Crystal record: Lu3Al7 (Cmmm)

Lu3Al7 was derived from Gd3Sn7 (Cmmm) by replacing Sn by Pb, then replacing Gd by Lu, then replacing Pb by Al.

The DFT code relaxed the cell in r2SCAN, with the DFT code's soft PAW datasets, plane waves to 500 eV, Gaussian smearing of 0.1 eV. A copy was also relaxed with the hybrid HSE06, PBEsol and the machine-learned potential MACE-MPA-0.

Computing times, on virtual CPUs of a shared AMD EPYC server
Method | k-points | One run
r2SCAN | 8×7×7 | 74 s on 1 CPU
PBEsol | 8×7×7 | 44 s on 1 CPU
r2SCAN+SOC | 8×7×7 | 54 s on 4 CPUs
HSE06 | 8×7×7 | 36 s on 12 CPUs
MACE-MPA-0 | n/a | under 1 s on 1 CPU
One run is the wall time to compute the 10-atom cell from scratch, at fixed geometry with those k-points, plus any analysis of its bands, orbitals and charges, which differs between methods.

A machine-learned potential finds that this structure, once disturbed, distorts and gains at least 65 meV per atom. HSE06 tends to make a metal's bands too wide and its moments too large, so a GGA is often nearer to measurement. The density of states is a broadened average over interpolated bands, and can be 20% or more from the value at the Fermi level itself.

{"space_group": "Cmmm (No. 65)", "abc_angstrom": [4.172, 22.656, 4.091], "angles": [90, 90, 90], "sites": [["Al", "2c", 0, 0.5, 0.5], ["Al", "4i", 0, 0.183, 0], ["Al", "4i", 0, 0.4021, 0], ["Al", "4j", 0, 0.0965, 0.5], ["Lu", "2a", 0, 0, 0], ["Lu", "4j", 0, 0.3025, 0.5]]}

Method | Formation energy (eV/atom) | Volume per atom (Å³) | Density of states at E_F (states/eV per atom) | Highest phonon at Γ (cm⁻¹)
r2SCAN | −0.308 | 19.33 | 0.52 | n/a
HSE06 | −0.303 | 19.85 | 0.46 | n/a
PBEsol | −0.294 | 19.04 | 0.58 | 278
MACE-MPA-0 | −0.281 | 19.62 | n/a | 273

It has no band gap in r2SCAN. It has none in HSE06 either.

At 0 K, r2SCAN finds it unstable against strain.